Ti4IrPd (P4/mmm)

This crystal was modelled from Ti4RhPd (P4/mmm) by replacing Rh by Ir.

Our DFT code relaxed the cell in r2SCAN, with our DFT code's soft PAW datasets, plane waves to 500 eV, Gaussian smearing of 0.1 eV. A copy was also relaxed with the hybrid HSE06 (our DFT code), PBEsol (our DFT code) and the machine-learned potential PET-OMat-S.

Computing times, on virtual CPUs of a shared AMD EPYC server
Method | k-points | One run
r2SCAN (our DFT code) | 12×12×4 | 49 s on 1 CPU
PBEsol (our DFT code) | 12×12×4 | 29 s on 1 CPU
mBEEF (VASP) | 12×12×4 | not given
r2SCAN (our DFT code, second run) | 12×12×4 | 30 s on 1 CPU
HSE06 (our DFT code) | 10×10×3 | 38 s on 4 CPUs
PET-OMat-S | n/a | 1 s on 1 CPU
One run is the wall time to compute the 6-atom cell from scratch, at fixed geometry with those k-points, plus any analysis of its bands, orbitals and charges, which differs between methods.

HSE06 tends to make a metal's bands too wide and its moments too large, so a GGA is often nearer to measurement. The density of states is a broadened average over interpolated bands, and can be 20% or more from the value at the Fermi level itself.

Property | Method and value
Formation energy (eV/atom) | r2SCAN gives −0.622, HSE06 gives −0.684, PBEsol gives −0.587, PET-OMat-S gives −0.579
Volume per atom (Å³) | r2SCAN gives 15.59, HSE06 gives 15.51, PBEsol gives 15.22, PET-OMat-S gives 15.81
Bulk modulus (GPa) | HSE06 gives 172, PBEsol gives 173, PET-OMat-S gives 152
Density of states at E_F (states/eV per atom) | r2SCAN gives 0.54, HSE06 gives 0.38, PBEsol gives 0.59
Shear modulus (GPa) | PBEsol gives 79, PET-OMat-S gives 68
Debye temperature from elasticity (K) | PBEsol gives 399, PET-OMat-S gives 374
Highest phonon at Γ (cm⁻¹) | r2SCAN gives 337, HSE06 gives 354, PBEsol gives 335, PET-OMat-S gives 336

It has no band gap in r2SCAN, and the states at the Fermi level are mainly Ti d. It has none in HSE06 either.

At 0 K, r2SCAN finds no imaginary vibration at the zone centre.

{"space_group": "P4/mmm (No. 123)", "abc_angstrom": [3.062, 3.062, 9.976], "angles": [90, 90, 90], "sites": [["Ti", "2g", 0, 0, 0.333], ["Ti", "2h", 0.5, 0.5, 0.1595], ["Ir", "1a", 0, 0, 0], ["Pd", "1d", 0.5, 0.5, 0.5]]}